Crystal record: Sn2ZnH6 (I4/mmm)

Sn2ZnH6 was built from Pb2HgF6 (I4/mmm; itself made from Ba2ZnF6 by substitution) by replacing F by H, then replacing Hg by Zn, then replacing Pb by Sn.

Method
We optimised the atoms and lattice with plane-wave PBEsol, keeping the symmetry. For comparison we relaxed it with the machine-learned potential PET-MAD-S 1.6.

Computing times, on virtual CPUs of a shared Intel Xeon (Granite Rapids) server
Method | k-points | One run
PBEsol | 11×11×11 | 21 s on 1 CPU
r2SCAN | 11×11×11 | 48 s on 1 CPU
HSE06 | 6×6×6 | 2.2 min on 2 CPUs
PET-MAD-S 1.6 | n/a | under 1 s on 1 CPU
One run is the wall time to compute the 9-atom cell from scratch, at fixed geometry with those k-points, plus any analysis of its bands, orbitals and charges, which differs between methods.

A machine-learned potential finds that this structure, once disturbed, distorts and gains at least 117 meV per atom. The density of states is a broadened average over interpolated bands, and can be 20% or more from the value at the Fermi level itself.

Structure
Tetragonal, I4/mmm (No. 139), with a = 3.400 Å, c = 16.480 Å
H 4e (0, 0, 0.3822), 4c (0, 1/2, 0), 4d (0, 1/2, 1/4)
Zn 2b (0, 0, 1/2)
Sn 4e (0, 0, 0.1620)

Properties
Property | Method and value
Formation energy (eV/atom) | PBEsol gives 0.358, PET-MAD-S 1.6 gives 0.509
Volume per atom (Å³) | PBEsol gives 10.58, PET-MAD-S 1.6 gives 10.91
Density of states at E_F (states/eV per atom) | PBEsol gives 0.12
Highest phonon at Γ (cm⁻¹) | PBEsol gives 1620, PET-MAD-S 1.6 gives 1544

It has no band gap in PBEsol, and the states at the Fermi level are mainly Sn p and H s.

Stability
At 0 K, PBEsol finds it unstable, with imaginary vibration at the zone centre (down to 265i cm⁻¹). In PBEsol it is unstable against its elements.